Crystal record: ScGeSbSe4 (Cmme)

This crystal was derived from ScGeSbTe4 (I-4m2; itself made from GeSb2Te4 by substitution) by rearranging the Sc and Ge atoms into a pattern of space group Cmme, then replacing Te by Se.

Method
We optimised the atoms and lattice with plane-wave PBE in VASP, keeping the symmetry. We then ran the hybrid HSE06 (VASP) on the result. For comparison we relaxed it with the machine-learned potential PET-OMat-S.

Computing times, on virtual CPUs of a shared server
Method | k-points | One run
PBE (VASP) | 4×4×3 | not given
SCAN (GPAW) | 4×4×3 | 9.9 min on 8 CPUs
HSE06 (VASP) | 2×2×2 | not given
PET-OMat-S | n/a | under 1 s on 1 CPU
One run is the wall time to compute the 14-atom cell from scratch, at fixed geometry with those k-points, plus any analysis of its bands, orbitals and charges, which differs between methods.

A machine-learned potential finds that this structure, once disturbed, distorts and gains at least 18 meV per atom.

Properties
Method | Band gap (eV) | Formation energy (eV/atom) | Volume per atom (Å³) | Bulk modulus (GPa)
PBE | 0.00 | −0.643 | 25.32 | n/a
HSE06 | 0.17 | n/a | n/a | n/a
PET-OMat-S | n/a | −0.640 | 25.30 | 52

It has no band gap in PBE.

Stability
At 0 K, PET-OMat-S finds it unstable, with imaginary vibration at the zone centre (down to 137i cm⁻¹).

Structure
The crystal is orthorhombic (Cmme). Its primitive cell in extended XYZ format, in Å:
14
Lattice="2.2141 -6.4487 0 -6.8182 0.0144 0 0 0 -8.0677" pbc="T T T"
Sc -2.302 -3.217 0
Sc 0 0 0
Ge 0 0 -4.034
Ge -2.302 -3.217 -4.034
Sb -3.409 0.007 -2.057
Sb 1.107 -3.224 -6.011
Se -1.206 -1.569 -6.145
Se -3.508 -4.786 -1.923
Se -0.044 -4.833 0
Se -4.56 -1.601 -4.034
Se -3.398 -4.865 -6.145
Se -1.096 -1.648 -1.923
Se -4.56 -1.601 0
Se -0.044 -4.833 -4.034

Sc has 6 Se at 2.76 to 2.78 Å; Ge has 6 Se at 2.78 to 2.89 Å; Sb has 6 Se at 2.80 to 2.85 Å.